Crystal record: SrInGa (Pnma)

SrInGa was built from SrInSn (Pnma; itself made from SrPtIn by substitution) by replacing Sn by Ga.

PBEsol: plane-wave DFT (GPAW), gave the structure
MACE-MPA-0: machine-learned potential, relaxed for itself

Computing times, on virtual CPUs of a shared server
Method | k-points | One run
PBEsol (GPAW) | 5×7×4 | 3.5 min on 6 CPUs
MACE-MPA-0 | n/a | under 1 s on 1 CPU
One run is the wall time to compute the 12-atom cell from scratch, at fixed geometry with those k-points, plus any analysis of its bands, orbitals and charges, which differs between methods.

The density of states is a broadened average over interpolated bands, and can be 20% or more from the value at the Fermi level itself.

The crystal is orthorhombic, Pnma (No. 62), with a = 7.880 Å, b = 4.840 Å, c = 8.118 Å. Its sites are Sr 4c (0.006, 1/4, 0.703); In 4c (0.186, 1/4, 0.089); Ga 4c (0.312, 1/4, 0.411).

Method | Formation energy (eV/atom) | Volume per atom (Å³) | Bulk modulus (GPa) | Density of states within 0.4 eV of E_F (states/eV per atom)
PBEsol | −0.496 | 25.80 | n/a | 0.33
MACE-MPA-0 | −0.467 | 27.10 | 35 | n/a

It has no band gap in PBEsol, and the states at the Fermi level are mainly Ga p, Sr d and In p.

At 0 K, MACE-MPA-0 finds no imaginary vibration in a supercell of 24 atoms.